MoZr2TiN4 (Pmm2)

This crystal was built from HfZr2TiN4 (Pmm2; itself made from ZrN by substitution) by replacing Hf by Mo.

Method
The geometry is from r2SCAN (our DFT code, 500 eV cutoff) under symmetry constraints. Single-point runs followed with the hybrid HSE06 (our DFT code). Values from PBEsol (our DFT code) and the machine-learned potential PET-OMat-S follow a separate relaxation.

Computing times, on virtual CPUs of a shared AMD EPYC server
Method | k-points | One run
r2SCAN (our DFT code) | 11×8×6 | 70 s on 1 CPU
r2SCAN (VASP) | 11×8×6 | not given
PBEsol (our DFT code) | 11×8×6 | 56 s on 1 CPU
r2SCAN+SOC (our DFT code) | 11×8×6 | 1.9 min on 2 CPUs
mBEEF (VASP) | 11×8×6 | not given
HSE06 (our DFT code) | 9×7×5 | 61 s on 4 CPUs
PET-OMat-S | n/a | under 1 s on 1 CPU
One run is the wall time to compute the 8-atom cell from scratch, at fixed geometry with those k-points, plus any analysis of its bands, orbitals and charges, which differs between methods.

A machine-learned potential finds that this structure, once disturbed, distorts and gains at least 17 meV per atom. HSE06 tends to make a metal's bands too wide and its moments too large, so a GGA is often nearer to measurement. The density of states is a broadened average over interpolated bands, and can be 20% or more from the value at the Fermi level itself.

Structure
The crystal is orthorhombic (Pmm2). Its primitive cell in fractional coordinates:
a, b, c = 3.129, 4.464, 6.269 Å; α, β, γ = 90°, 90°, 90°
N 0 0 0.0065
N 0.5 0.5 0.7252
N 0 0 0.5059
N 0.5 0.5 0.2561
Ti 0 0.5 0.5067
Zr 0 0.5 0.9823
Zr 0.5 0 0.259
Mo 0.5 0 0.7584

Properties
Property | Method and value
Formation energy (eV/atom) | r2SCAN gives −1.492, PBEsol gives −1.499, PET-OMat-S gives −1.378
Volume per atom (Å³) | r2SCAN gives 10.94, PBEsol gives 10.68, PET-OMat-S gives 11.03
Density of states at E_F (states/eV per atom) | r2SCAN gives 0.40, HSE06 gives 0.29, PBEsol gives 0.44
Highest phonon at Γ (cm⁻¹) | PBEsol gives 580, PET-OMat-S gives 557

It has no band gap in r2SCAN, and the states at the Fermi level are mainly Mo d and Ti d. It has none in HSE06 either.

Stability
At 0 K, PBEsol finds it unstable, with imaginary vibration at the zone centre (down to 158i cm⁻¹).